Relaxed structures: ZnGeO3

One point defect at a time was put into ZnGeO3: Ge vacancy; F interstitial. The perfect cell has 40 atoms. Its lattice was held, and the atoms relaxed.

A neutral Ge vacancy in ZnGeO3 (R-3), 40-atom cell, spin-polarized, relaxed in PBEsol:
{"group": "R3", "cell": {"a": 9.963, "c": 13.829}, "sites": [["Ge", "3a", 0, 0, 0.1551], ["Ge", "9b", 0.1642, 0.8284, 0.1766], ["Ge", "9b", 0.1651, 0.3423, 0.4866], ["O", "9b", 0.0032, 0.3212, 0.573], ["O", "9b", 0.009, 0.8274, 0.5781], ["O", "9b", 0.0135, 0.8549, 0.2429], ["O", "9b", 0.0191, 0.6692, 0.0919], ["O", "9b", 0.0269, 0.176, 0.088], ["O", "9b", 0.1555, 0.4787, 0.0897], ["O", "9b", 0.1639, 0.7018, 0.5868], ["O", "9b", 0.1666, 0.0061, 0.7497], ["Zn", "3a", 0, 0, 0.3682], ["Zn", "3a", 0, 0, 0.6615], ["Zn", "9b", 0.001, 0.4997, 0.6292], ["Zn", "9b", 0.1692, 0.8302, 0.6981]]}

A neutral F interstitial in ZnGeO3 (R-3), 40-atom cell, spin-polarized, relaxed in PBEsol:
{"group": "R-3", "cell": {"a": 9.963, "c": 13.829}, "sites": [["F", "3a", 0, 0, 0], ["Ge", "6c", 0, 0, 0.1544], ["Ge", "18f", 0.0012, 0.5069, 0.152], ["O", "18f", 0.0052, 0.8191, 0.5758], ["O", "18f", 0.0076, 0.1802, 0.1031], ["O", "18f", 0.0097, 0.3623, 0.2472], ["O", "18f", 0.0195, 0.8592, 0.2467], ["Zn", "6c", 0, 0, 0.3667], ["Zn", "18f", 0.0067, 0.5037, 0.3663]]}
